Relaxed structures: Ba3As2O8

In Ba3As2O8, one O atom in 16 (2-fold site) was replaced by H, P or S. All runs used one cell of 26 atoms, in which the atoms and the lattice relaxed.

Ba3As2O8 (R-3m), relaxed in MS-B86bl (VASP):
{"group": "R-3m", "cell": {"a": 5.879, "c": 21.537}, "sites": [["As", "6c", 0, 0, 0.4069], ["Ba", "3a", 0, 0, 0], ["Ba", "6c", 0, 0, 0.2073], ["O", "6c", 0, 0, 0.3274], ["O", "18h", 0.0134, 0.5067, 0.2329]]}

H substituting for O (2-fold site) in Ba3As2O8 (R-3m), 1 in 16, spin-polarized, relaxed in r2SCAN (VASP):
26
Lattice="2.888 4.9985 0.0011 -2.9131 5.013 0.0412 -2.9943 -1.6017 14.2338" pbc="T T T"
O -0.11 6.701 0.16
As -0.039 3.351 1.588
O 1.358 4.157 2.147
O -0.03 1.743 2.164
O -1.419 4.147 2.213
Ba -0.031 6.682 2.726
Ba -2.922 5.019 4.348
O -1.525 7.562 4.929
O -1.387 2.497 5.019
O -0.004 4.952 5.003
As 0.008 3.332 5.535
H -2.288 4.65 6.924
O 0.183 3.249 7.221
Ba -0.164 6.757 7.225
As -3.104 5.124 8.636
O -3.055 3.513 9.284
O -1.685 5.885 9.287
O -1.563 0.904 9.38
Ba -0.165 3.429 9.844
Ba -3.069 1.771 11.5
O -4.455 4.293 12.119
O -1.67 4.296 12.139
O -3.059 6.711 12.136
As -3.068 5.1 12.694
O -3.089 1.758 14.134
Ba -0.115 3.415 14.21

H substituting for O (2-fold site) in Ba3As2O8 (R-3m), 1 in 16, spin-polarized, relaxed in PBEsol (VASP):
26
Lattice="2.8691 4.9703 0.0001 -2.8948 4.9852 0.0378 -2.97 -1.5983 14.1165" pbc="T T T"
O -0.132 6.699 0.179
As -0.044 3.337 1.574
O -0.038 1.712 2.139
O 1.366 4.145 2.138
O -1.431 4.138 2.218
Ba -0.036 6.646 2.706
Ba -2.912 4.992 4.311
O -1.511 7.497 4.871
O -1.409 2.482 4.967
O 0.016 4.947 4.969
As 0 3.312 5.49
H -2.231 4.598 6.857
O 0.193 3.198 7.187
Ba -0.17 6.725 7.162
As -3.07 5.085 8.553
O -3.021 3.465 9.217
O -1.642 5.852 9.217
O -1.564 0.902 9.29
Ba -0.16 3.405 9.764
Ba -3.043 1.756 11.395
O -4.441 4.253 12.005
O -1.634 4.254 12.043
O -3.034 6.688 12.007
As -3.045 5.07 12.583
O -3.087 1.779 13.992
Ba -2.988 8.352 14.13

P substituting for O (2-fold site) in Ba3As2O8 (R-3m), 1 in 16, spin-polarized, relaxed in r2SCAN (VASP):
26
Lattice="2.9081 5.0237 0.0222 -2.8966 5.0171 0 -2.8477 -1.6441 14.7072" pbc="T T T"
O -0.034 6.683 0.166
As -0.025 3.343 1.574
O -0.021 1.742 2.164
O -1.41 4.147 2.164
O 1.365 4.146 2.152
Ba -0.026 6.688 2.785
Ba -2.943 5.004 4.206
O -1.402 2.549 5.025
O 0.006 4.955 5.07
O -1.51 7.581 5.07
As -0.019 3.347 5.657
P -2.794 5.089 7.146
Ba 0.021 6.715 7.32
O -0.115 3.292 7.367
As -2.826 5.071 9.32
O -1.342 0.872 9.835
O -2.823 3.439 9.835
O -1.431 5.876 9.909
Ba 0.056 3.39 10.255
Ba -2.847 1.714 12.005
O -4.24 4.255 12.573
O -1.457 4.251 12.608
O -2.852 6.666 12.608
As -2.854 5.055 13.172
O -2.892 1.688 14.596
Ba 0.06 3.392 14.697

P substituting for O (2-fold site) in Ba3As2O8 (R-3m), 1 in 16, spin-polarized, relaxed in PBEsol (VASP):
26
Lattice="2.8776 4.9808 0.0083 -2.8747 4.9791 0 -2.8555 -1.6486 14.622" pbc="T T T"
O -0.044 6.626 0.178
As -0.024 3.318 1.556
O 1.377 4.127 2.135
O -0.019 1.708 2.157
O -1.416 4.128 2.157
Ba -0.025 6.638 2.762
Ba -2.91 4.971 4.176
O -1.411 2.518 5.006
O -0.001 4.941 5.034
O -1.482 7.506 5.034
As -0.017 3.322 5.634
P -2.823 5.022 7.065
Ba -2.86 1.681 7.257
O -0.068 3.293 7.362
As -2.854 5.004 9.248
O -1.404 0.842 9.779
O -2.858 3.362 9.779
O -1.443 5.818 9.822
Ba 0.014 3.34 10.18
Ba -2.863 1.679 11.923
O -4.268 4.188 12.486
O -1.465 4.185 12.515
O -2.869 6.617 12.515
As -2.871 4.994 13.085
O -2.907 1.654 14.482
Ba -2.852 -1.634 14.587

S substituting for O (2-fold site) in Ba3As2O8 (R-3m), 1 in 16, relaxed in r2SCAN (VASP):
26
Lattice="2.899 5.0212 0 -2.899 5.0212 0 -2.899 -1.6737 14.595" pbc="T T T"
O 0 6.695 0.131
As 0 3.348 1.554
O 0 1.744 2.134
O -1.389 4.149 2.134
O 1.389 4.149 2.134
Ba 0 6.695 2.756
Ba -2.899 5.021 4.21
O -1.387 2.547 5.015
O 0 4.949 5.015
O -1.512 7.568 5.015
As 0 3.347 5.628
S -2.899 5.021 7.085
Ba 0 6.695 7.228
O 0 3.347 7.332
As -2.899 5.021 9.19
O -1.406 0.812 9.705
O -2.899 3.398 9.705
O -1.493 5.833 9.705
Ba 0 3.347 10.094
Ba -2.899 1.674 11.882
O -4.29 4.218 12.447
O -1.508 4.218 12.447
O -2.899 6.628 12.447
As -2.899 5.021 13.027
O -2.899 1.674 14.461
Ba 0 3.347 14.552

S substituting for O (2-fold site) in Ba3As2O8 (R-3m), 1 in 16, relaxed in PBEsol (VASP):
26
Lattice="2.878 4.9849 0 -2.878 4.9849 0 -2.878 -1.6616 14.4914" pbc="T T T"
O 0 6.647 0.154
As 0 3.323 1.542
O 0 1.708 2.127
O -1.399 4.131 2.127
O 1.399 4.131 2.127
Ba 0 6.647 2.743
Ba -2.878 4.985 4.179
O -1.397 2.517 4.977
O 0 4.937 4.977
O -1.481 7.502 4.977
As 0 3.323 5.597
S -2.878 4.985 7.008
Ba 0 6.647 7.177
O 0 3.323 7.314
As -2.878 4.985 9.123
O -1.418 0.819 9.637
O -2.878 3.348 9.637
O -1.46 5.803 9.637
Ba 0 3.323 10.022
Ba -2.878 1.662 11.792
O -4.28 4.176 12.349
O -1.476 4.176 12.349
O -2.878 6.604 12.349
As -2.878 4.985 12.933
O -2.878 1.662 14.334
Ba 0 3.323 14.448

S substituting for O (2-fold site) in Ba3As2O8 (R-3m), 1 in 16, relaxed in MS-B86bl (VASP):
26
Lattice="2.9434 5.0982 0 -2.9434 5.0982 0 -2.9434 -1.6994 14.7843" pbc="T T T"
O 0 6.798 0.145
As 0 3.399 1.579
O 0 1.772 2.162
O -1.409 4.212 2.162
O 1.409 4.212 2.162
Ba 0 6.798 2.744
Ba -2.943 5.098 4.282
O -1.406 2.587 5.08
O 0 5.022 5.08
O -1.537 7.685 5.08
As 0 3.399 5.695
S -2.943 5.098 7.189
Ba 0 6.798 7.271
O 0 3.399 7.418
As -2.943 5.098 9.319
O -1.425 0.823 9.831
O -2.943 3.453 9.831
O -1.518 5.921 9.831
Ba 0 3.399 10.165
Ba -2.943 1.699 12.064
O -4.354 4.284 12.631
O -1.533 4.284 12.631
O -2.943 6.727 12.631
As -2.943 5.098 13.21
O -2.943 1.699 14.658
Ba 0 3.399 14.737
